Magnetic moments of BaFe3NiC (P6/mmm)

The starting structure is that of CaNi4B (P6/mmm), with the Ni on one of its sites replaced by Fe, B replaced by C, and Ca replaced by Ba.

VASP relaxed the atoms and the lattice in PBE, with PBE PAW potentials (C, Fe_pv, Ni_pv, Ba_sv_GW), a 520 eV cutoff, Gaussian smearing of 0.1 eV and 6×6×4 k-points along the computed cell's own vectors. The spins are collinear and spin–orbit coupling is left out, so no moment has an orbital part. An atom's moment is the part within a sphere round it, so the atoms' moments needn't add up to the cell's. In a test, such moments on V to Ni lay typically 0.2 to 0.4 μB from measured ordered moments. In a test, a search of spin orders like the one below ended with antiparallel spins for three in four known antiferromagnets, and with parallel ones for seven in eight ferromagnets.

Computing times, on virtual CPUs of a shared server
Method | k-points | Work | Runs | Total CPU time
PBE (VASP) | 6×6×4 | 1 cell of 12 atoms, relaxed | 6 | 12 h
A total includes any relaxation, mostly from another method's geometry, and further runs for band edges, spin states, other properties or references, whose cells and meshes can differ.

The PBE formation energy is against the pure elements, each relaxed by the same method, and has no fitted corrections. In a test on known compounds, such values lay typically 0.05 eV per atom from measured enthalpies, and over 0.18 in one case of ten.

The crystal is hexagonal (P6/mmm). Its 12-atom cell in extended XYZ format, in Å:
12
Lattice="5.3503 0 0 -2.6752 4.6335 0 0 0 6.7441" pbc="T T T"
C 2.675 1.545 0
C 0 3.089 0
Fe 1.338 2.317 5.438
Fe -1.338 2.317 5.438
Fe 2.675 0 5.438
Fe -1.338 2.317 1.306
Fe 1.338 2.317 1.306
Fe 2.675 0 1.306
Ni 0 3.089 3.372
Ni 2.675 1.545 3.372
Ba 0 0 3.372
Ba 0 0 0

Spin moments in μB, in the same order of atoms:
PBE: −0.10 −0.10 2.01 2.01 2.01 2.01 2.01 2.01 0.60 0.60 −0.06 −0.04

Property | Method and value
Net spin moment of the 12-atom cell | PBE gives 12.42 μB
Formation energy | PBE gives 0.291 eV/atom
Volume | PBE gives 13.93 Å³ per atom

In PBE the state given has parallel spins, and no gap or one of under 0.1 eV. Its spins started with sizes of 3 μB on Fe and 1.5 μB on Ni. The crystal was first relaxed from a start with parallel spins, and two other patterns of signs were then tried at that geometry. The first state is the one given. The nearest other had antiparallel spins that cancel, and lay 22 meV per atom of Fe or Ni above it. An order that wasn't tried may lie lower. The relaxation kept the symmetry of the atoms and their starting spins. Any distortions of under 0.02 Å were then averaged out.

As the formation energy is positive, the crystal is unstable against its elements in this method.